Orthorhombic AgNiPbO4 from first principles

The starting structure is that of LiCrSnO4 (Imma), with Cr replaced by Ni, Li replaced by Ag, and Sn replaced by Pb.

Method
VASP relaxed the atoms and the lattice in PBE+U, with PBE PAW potentials (O, Ni_pv, Ag, Pb_d), a 520 eV cutoff, Gaussian smearing of 0.05 eV, U = 6.2 eV on Ni d and 5×5×5 k-points along the computed cell's own vectors. r2SCAN was run once at that geometry, with no U, from the same starting spins. The spins are collinear and spin–orbit coupling is left out, so no moment has an orbital part. An atom's moment is the part within a sphere round it, so the atoms' moments needn't add up to the cell's. In a test, such moments on V to Ni lay typically 0.2 to 0.4 μB from measured ordered moments. In a test, a search of spin orders like the one below ended with antiparallel spins for three in four known antiferromagnets, and with parallel ones for seven in eight ferromagnets.

Computing times, on virtual CPUs of a shared server
Method | k-points | Work | Runs | Total CPU time
PBE+U (VASP) | 5×5×5 | 1 cell of 14 atoms, relaxed | 12 | 7.6 h
r2SCAN (VASP) | 5×5×5 | 1 cell of 14 atoms, fixed geometry | 1 | 28 min
A total includes any relaxation, mostly from another method's geometry, and further runs for band edges, spin states, other properties or references, whose cells and meshes can differ.

In a metal, r2SCAN tends to overstate moments. The PBE+U formation energy is against the pure elements, each relaxed by the same method but with no U on Ni. It includes the fitted corrections of Wang et al. (2021) that the Materials Project uses: −0.687 eV for each O and −2.541 eV for each Ni. In a test on known compounds, such values lay typically 0.05 eV per atom from measured enthalpies, and over 0.18 in one case of ten. It doesn't show whether the crystal is stable against other compounds.

Results
Property | Method and value
Net spin moment of the 14-atom cell | PBE+U gives 2.00 μB, r2SCAN gives 2.00 μB
Formation energy | PBE+U gives −0.970 eV/atom
Volume | PBE+U gives 13.47 Å³ per atom

In PBE+U the state given has parallel spins, and no gap or one of under 0.1 eV. Its spins started with sizes of 3 μB on Ni. The crystal was first relaxed from a start with parallel spins, and two other patterns of signs were then tried at that geometry. The first state is the one given. The nearest other had antiparallel spins that cancel, and lay 21 meV per atom of Ni above it. An order that wasn't tried may lie lower. The relaxation kept the symmetry of the atoms and their starting spins. Any distortions of under 0.02 Å were then averaged out.

Structure
The crystal is orthorhombic (Imma). Its 14-atom cell in extended XYZ format, in Å:
14
Lattice="-3.089 3.3971 4.4926 3.089 -3.3971 4.4926 3.089 3.3971 -4.4926" pbc="T T T"
O 0 0.336 6.799
O 3.089 -0.336 2.307
O 0 3.733 2.186
O 3.089 3.061 -2.307
O 1.452 1.699 -0.122
O 1.637 -1.699 4.371
O 1.637 1.699 4.614
O 1.452 5.096 0.122
Ni 1.545 1.699 -2.246
Ni 1.545 -1.699 2.246
Ag 3.089 1.699 1.441
Ag 0 1.699 3.051
Pb 0 0 0
Pb 0 3.397 0

Spin moments in μB, in the same order of atoms:
PBE+U: −0.11 −0.11 −0.11 −0.11 −0.06 −0.06 −0.06 −0.06 1.67 1.67 −0.28 −0.28 0.01 0.01
r2SCAN: −0.05 −0.05 −0.05 −0.05 −0.01 −0.01 −0.01 −0.01 1.30 1.30 −0.18 −0.18 0.00 0.00